Relaxed structures: Y3NiAg2

In Y3NiAg2, every Y atom was replaced by La or Gd. Each began in the structure of Y3NiAg2, and the atoms and the lattice relaxed within its symmetry.

Y3NiAg2 (P4/mmm), relaxed in PBEsol:
{"group": "P4/mmm", "cell": {"a": 3.47, "c": 10.694}, "sites": [["Ag", "2h", 0.5, 0.5, 0.1732], ["Ni", "1d", 0.5, 0.5, 0.5], ["Y", "1a", 0, 0, 0], ["Y", "2g", 0, 0, 0.3499]]}

Y3NiAg2 (P4/mmm), relaxed in r2SCAN:
{"group": "P4/mmm", "cell": {"a": 3.509, "c": 10.822}, "sites": [["Ag", "2h", 0.5, 0.5, 0.1734], ["Ni", "1d", 0.5, 0.5, 0.5], ["Y", "1a", 0, 0, 0], ["Y", "2g", 0, 0, 0.3498]]}

Y3NiAg2 (P4/mmm), relaxed in HSE06:
{"group": "P4/mmm", "cell": {"a": 3.513, "c": 10.969}, "sites": [["Ag", "2h", 0.5, 0.5, 0.1726], ["Ni", "1d", 0.5, 0.5, 0.5], ["Y", "1a", 0, 0, 0], ["Y", "2g", 0, 0, 0.3511]]}

La3NiAg2 (P4/mmm), unstable to distortion according to a learned potential, relaxed in r2SCAN:
{"group": "P4/mmm", "cell": {"a": 3.678, "c": 11.41}, "sites": [["Ag", "2h", 0.5, 0.5, 0.1731], ["La", "1a", 0, 0, 0], ["La", "2g", 0, 0, 0.3549], ["Ni", "1d", 0.5, 0.5, 0.5]]}

La3NiAg2 (P4/mmm), unstable to distortion according to a learned potential, relaxed in HSE06:
{"group": "P4/mmm", "cell": {"a": 3.68, "c": 11.569}, "sites": [["Ag", "2h", 0.5, 0.5, 0.1735], ["La", "1a", 0, 0, 0], ["La", "2g", 0, 0, 0.355], ["Ni", "1d", 0.5, 0.5, 0.5]]}

Gd3NiAg2 (P4/mmm), spin-polarized, relaxed in r2SCAN:
{"group": "P4/mmm", "cell": {"a": 3.514, "c": 11.028}, "sites": [["Ag", "2h", 0.5, 0.5, 0.1772], ["Gd", "1a", 0, 0, 0], ["Gd", "2g", 0, 0, 0.3526], ["Ni", "1d", 0.5, 0.5, 0.5]]}

Gd3NiAg2 (P4/mmm), spin-polarized, relaxed in HSE06:
{"group": "P4/mmm", "cell": {"a": 3.549, "c": 11.074}, "sites": [["Ag", "2h", 0.5, 0.5, 0.1775], ["Gd", "1a", 0, 0, 0], ["Gd", "2g", 0, 0, 0.3521], ["Ni", "1d", 0.5, 0.5, 0.5]]}

La3NiAg2 (P4/mmm), held on the lattice of Y3NiAg2, relaxed in PBEsol:
{"group": "P4/mmm", "cell": {"a": 3.471, "c": 10.69}, "sites": [["Ag", "2h", 0.5, 0.5, 0.1773], ["La", "1a", 0, 0, 0], ["La", "2g", 0, 0, 0.3579], ["Ni", "1d", 0.5, 0.5, 0.5]]}

La3NiAg2 (P4/mmm), held on the lattice of Y3NiAg2, relaxed in r2SCAN:
{"group": "P4/mmm", "cell": {"a": 3.509, "c": 10.824}, "sites": [["Ag", "2h", 0.5, 0.5, 0.1762], ["La", "1a", 0, 0, 0], ["La", "2g", 0, 0, 0.3572], ["Ni", "1d", 0.5, 0.5, 0.5]]}

La3NiAg2 (P4/mmm), held on the lattice of Y3NiAg2, relaxed in HSE06:
{"group": "P4/mmm", "cell": {"a": 3.512, "c": 10.97}, "sites": [["Ag", "2h", 0.5, 0.5, 0.1762], ["La", "1a", 0, 0, 0], ["La", "2g", 0, 0, 0.3566], ["Ni", "1d", 0.5, 0.5, 0.5]]}
